Relaxed structures: Fe2CoNi

The amount of Ga in Fe2CoNi was varied, by putting it in place of one Co atom in cells of 32 and 16 atoms. In each cell the atoms and the lattice relaxed.

Ga substituting for Co in Fe2CoNi (P4/mmm), 12.5% Ga, spin-polarized, relaxed in PBEsol (VASP):
{"group": "I4/mmm", "cell": {"a": 7.043, "c": 13.944}, "sites": [["Co", "2a", 0, 0, 0], ["Co", "4c", 0, 0.5, 0], ["Co", "4d", 0, 0.5, 0.25], ["Co", "4e", 0, 0, 0.2507], ["Fe", "16n", 0, 0.2488, 0.1253], ["Fe", "16n", 0, 0.2545, 0.3726], ["Ga", "2b", 0, 0, 0.5], ["Ni", "8f", 0.25, 0.25, 0.25], ["Ni", "8h", 0.2494, 0.2494, 0]]}

Ga substituting for Co in Fe2CoNi (P4/mmm), 25% Ga, spin-polarized, relaxed in PBEsol (VASP):
{"group": "I4/mmm", "cell": {"a": 7.03, "c": 7.046}, "sites": [["Co", "2b", 0, 0, 0.5], ["Co", "4c", 0, 0.5, 0], ["Fe", "16n", 0, 0.2532, 0.2554], ["Ga", "2a", 0, 0, 0], ["Ni", "8h", 0.2489, 0.2489, 0]]}
